Relaxed structures: Ge3Si

Hydrostatic pressure was applied to Ge3Si. The atoms and the lattice relaxed at each pressure.

Ge3Si (P-4m2), relaxed in PBEsol (GPAW):
{"group": "P-4m2", "cell": {"a": 3.977, "c": 5.609}, "sites": [["Ge", "1c", 0.5, 0.5, 0.5], ["Ge", "2g", 0, 0.5, 0.2443], ["Si", "1a", 0, 0, 0]]}

Ge3Si (P-4m2), at 2 GPa, relaxed in PBEsol (GPAW):
{"group": "P-4m2", "cell": {"a": 3.944, "c": 5.562}, "sites": [["Ge", "1c", 0.5, 0.5, 0.5], ["Ge", "2g", 0, 0.5, 0.2443], ["Si", "1a", 0, 0, 0]]}

Ge3Si (P-4m2), at 4 GPa, relaxed in PBEsol (GPAW):
{"group": "P-4m2", "cell": {"a": 3.915, "c": 5.52}, "sites": [["Ge", "1c", 0.5, 0.5, 0.5], ["Ge", "2g", 0, 0.5, 0.2442], ["Si", "1a", 0, 0, 0]]}

Ge3Si (P-4m2), at 6 GPa, relaxed in PBEsol (GPAW):
{"group": "P-4m2", "cell": {"a": 3.889, "c": 5.482}, "sites": [["Ge", "1c", 0.5, 0.5, 0.5], ["Ge", "2g", 0, 0.5, 0.2442], ["Si", "1a", 0, 0, 0]]}

Ge3Si (P-4m2), at 8 GPa, relaxed in PBEsol (GPAW):
{"group": "P-4m2", "cell": {"a": 3.865, "c": 5.447}, "sites": [["Ge", "1c", 0.5, 0.5, 0.5], ["Ge", "2g", 0, 0.5, 0.2442], ["Si", "1a", 0, 0, 0]]}
